Computed properties of Y5ScSiSe3S2 (Cm)

Y5ScSiSe3S2 was built from Y6SiSe3S2 (C2/m) by replacing 16.7% of the Y by Sc in an ordered pattern.

Structure relaxed by r2SCAN in the program VASP. Relaxed separately: PBEsol (GPAW) and the machine-learned potential PET-MAD-S 1.6.

Computing times, on virtual CPUs of a shared Intel Xeon server
Method | k-points | One run
r2SCAN (VASP) | 6×6×5 | not given
PBEsol (GPAW) | 6×6×5 | 5.9 min on 6 CPUs
PET-MAD-S 1.6 | n/a | under 1 s on 1 CPU
One run is the wall time to compute the 12-atom cell from scratch, at fixed geometry with those k-points, plus any analysis of its bands, orbitals and charges, which differs between methods.

The formation energy's elemental references include the S8 molecule. The density of states is a broadened average over interpolated bands, and can be 20% or more from the value at the Fermi level itself.

The crystal is monoclinic, Cm (No. 8), with a = 6.898 Å, b = 11.933 Å, c = 7.007 Å, β = 109.0°. Its sites are Si 2a (0.005, 0, 0.997); S 4b (0.495, 0.1632, 0.994); Se 2a (0.493, 0, 0.504), 4b (0.006, 0.1637, 0.504); Sc 2a (0.251, 0, 0.780); Y 2a (0.748, 0, 0.229), 4b (0.242, 0.1670, 0.230), 4b (0.258, 0.3348, 0.766).

Property | r2SCAN | PBEsol | PET-MAD-S 1.6
Formation energy (eV/atom) | −1.959 | −1.812 | −1.959
Volume per atom (Å³) | 22.72 | 21.77 | 22.69
Bulk modulus (GPa) | n/a | n/a | 76
Density of states within 0.4 eV of E_F (states/eV per atom) | 0.38 | 0.39 | n/a

It has no band gap in r2SCAN, and the states at the Fermi level are mainly Y d and Sc d.

At 0 K, PET-MAD-S 1.6 finds no imaginary vibration in a supercell of 48 atoms.